Relaxed structures: Ti5Te4

One point defect at a time was put into Ti5Te4: Te-on-Ti antisite (12-fold site); Te vacancy; Ti interstitial. The perfect cell has 27 atoms. Its lattice was held, and the atoms relaxed.

Ti5Te4 (I4/m), relaxed in PBE (GPAW):
{"group": "I4/m", "cell": {"a": 10.209, "c": 3.722}, "sites": [["Te", "8h", 0.0576, 0.7202, 0], ["Ti", "2a", 0, 0, 0], ["Ti", "8h", 0.1238, 0.1869, 0.5]]}

A neutral Te-on-Ti antisite (12-fold site) in Ti5Te4 (I4/m), 27-atom cell, relaxed in PBE (GPAW):
{"group": "I4/m", "cell": {"a": 10.209, "c": 11.167}, "sites": [["Te", "2a", 0, 0, 0], ["Te", "8h", 0.0653, 0.6795, 0], ["Te", "16i", 0.058, 0.7312, 0.3231], ["Ti", "4e", 0, 0, 0.2885], ["Ti", "8h", 0.1167, 0.1734, 0.5], ["Ti", "16i", 0.1271, 0.1946, 0.1428]]}

A neutral Te vacancy in Ti5Te4 (I4/m), 27-atom cell, relaxed in PBE (GPAW):
26
Lattice="5.1046 -5.1046 5.5837 5.1046 5.1046 5.5837 -5.1046 5.1046 5.5837" pbc="T T T"
Te 2.84 0.613 3.722
Te -0.59 2.844 3.722
Te 4.516 -2.226 5.551
Ti 1.907 -1.257 5.584
Ti 1.241 1.896 5.61
Te 2.227 4.515 5.64
Ti 6.346 -3.208 7.419
Ti -3.197 3.847 7.444
Ti 3.239 6.369 7.426
Te 2.866 0.596 7.452
Te -0.588 2.879 7.477
Ti 3.874 3.259 7.464
Ti 1.928 -1.287 9.306
Ti 8.296 1.226 9.306
Ti 1.198 1.835 9.306
Te 5.691 2.254 9.306
Ti 5.08 5.101 9.306
Ti -1.272 8.321 9.306
Ti 3.874 3.259 11.149
Te 2.866 0.596 11.16
Ti 3.239 6.369 11.186
Te 0.599 7.324 11.164
Te 5.703 2.219 13.032
Te 2.227 4.515 12.972
Ti 5.104 5.098 13.038
Ti 5.104 5.098 16.742

A neutral Ti interstitial in Ti5Te4 (I4/m), 27-atom cell, relaxed in PBE (GPAW):
28
Lattice="5.1046 -5.1046 5.5837 5.1046 5.1046 5.5837 -5.1046 5.1046 5.5837" pbc="T T T"
Ti 0.063 -0.015 3.713
Te 2.985 0.587 3.675
Te -0.539 2.832 3.65
Te 4.456 -2.492 5.517
Ti 1.996 -1.261 5.517
Ti 1.318 1.891 5.517
Te 2.33 4.472 5.517
Ti 0.063 -0.015 7.321
Ti 6.432 -3.202 7.379
Te 2.985 0.587 7.36
Te -0.539 2.832 7.384
Ti 3.928 3.185 7.416
Ti 3.225 6.312 7.423
Ti -3.108 3.883 7.461
Ti 1.997 -1.221 9.157
Ti 8.33 1.208 9.195
Ti 1.328 1.903 9.239
Te 2.298 4.488 9.168
Ti -1.177 8.29 9.202
Te 5.761 2.239 9.257
Ti 0.067 -0.014 11.101
Te 2.913 0.578 11.101
Ti 3.855 3.203 11.101
Ti 0.503 4.91 11.101
Ti 3.226 6.32 11.101
Te 0.75 7.54 11.101
Te 5.761 2.239 12.944
Te 2.298 4.488 13.034
